Relaxed structures: TiO

The outermost plane of O on both faces of a (10-11) film of TiO was replaced by N, S or Se. The film has 18 atoms in its cell. They relaxed, at the in-plane lattice that an earlier step gave it.

A (10-11) film of TiO, about 7 Å thick, relaxed in PBEsol:
18
Lattice="5.7114 0 0 -2.1504 4.4653 0 0 0 19.6046" pbc="T T F"
O 2.374 2.167 6.601
Ti 4.193 2.079 7.125
O 0.086 3.386 7.407
Ti 1.503 0.71 7.464
Ti 2.06 3.753 7.811
O -0.241 0.954 8.357
O 3.663 2.857 8.888
Ti -0.039 2.742 9.402
Ti 2.827 1.347 9.802
O 1.522 4.056 9.802
Ti 3.523 4.457 10.202
O 1.125 1.634 10.717
O -0.665 3.501 11.248
Ti 1.424 3.447 11.793
Ti 4.15 1.985 12.14
O 5.092 0.296 12.198
Ti 1.403 0.735 12.48
O 2.468 2.212 13.003

A (10-11) film of TiO, about 7 Å thick, with N for the outermost O, spin-polarized, relaxed in PBEsol:
18
Lattice="5.7114 0 0 -2.1504 4.4653 0 0 0 19.402" pbc="T T F"
N 2.421 2.16 6.494
Ti 4.19 2.083 6.999
O 0.075 3.423 7.338
Ti 1.514 0.742 7.373
Ti 2.047 3.707 7.704
O -0.249 0.941 8.251
O 3.673 2.859 8.783
Ti -0.039 2.739 9.309
Ti 2.823 1.354 9.701
O 1.519 4.063 9.701
Ti 3.525 4.455 10.093
O 1.117 1.628 10.619
O -0.65 3.498 11.151
Ti 1.468 3.428 11.698
Ti 4.118 1.996 12.029
O 5.07 0.327 12.064
Ti 1.401 0.74 12.403
N 2.444 2.171 12.908

A (10-11) film of TiO, about 7 Å thick, with S for the outermost O, relaxed in PBEsol:
18
Lattice="5.7114 0 0 -2.1504 4.4653 0 0 0 19.402" pbc="T T F"
S 2.297 2.21 5.789
Ti 4.239 2.1 7.02
O 0.099 3.368 7.33
Ti 1.455 0.637 7.358
Ti 2.077 3.762 7.711
O -0.251 0.937 8.261
O 3.679 2.864 8.791
Ti -0.031 2.742 9.298
Ti 2.822 1.357 9.701
O 1.518 4.065 9.701
Ti 3.518 4.451 10.104
O 1.11 1.627 10.611
O -0.645 3.498 11.141
Ti 1.407 3.439 11.691
Ti 4.237 1.976 12.044
O 5.097 0.274 12.072
Ti 1.357 0.712 12.382
S 2.482 2.299 13.613

A (10-11) film of TiO, about 7 Å thick, with Se for the outermost O, relaxed in PBEsol:
18
Lattice="5.7114 0 0 -2.1504 4.4653 0 0 0 19.402" pbc="T T F"
Se 2.297 2.229 5.568
Ti 4.231 2.095 7.022
O 0.1 3.368 7.343
Ti 1.468 0.64 7.354
Ti 2.078 3.761 7.72
O -0.246 0.928 8.25
O 3.682 2.866 8.798
Ti -0.031 2.736 9.299
Ti 2.821 1.358 9.701
O 1.517 4.066 9.701
Ti 3.522 4.448 10.103
O 1.105 1.625 10.604
O -0.641 3.488 11.152
Ti 1.407 3.438 11.682
Ti 4.226 1.969 12.048
O 5.097 0.274 12.059
Ti 1.366 0.715 12.38
Se 2.467 2.311 13.834
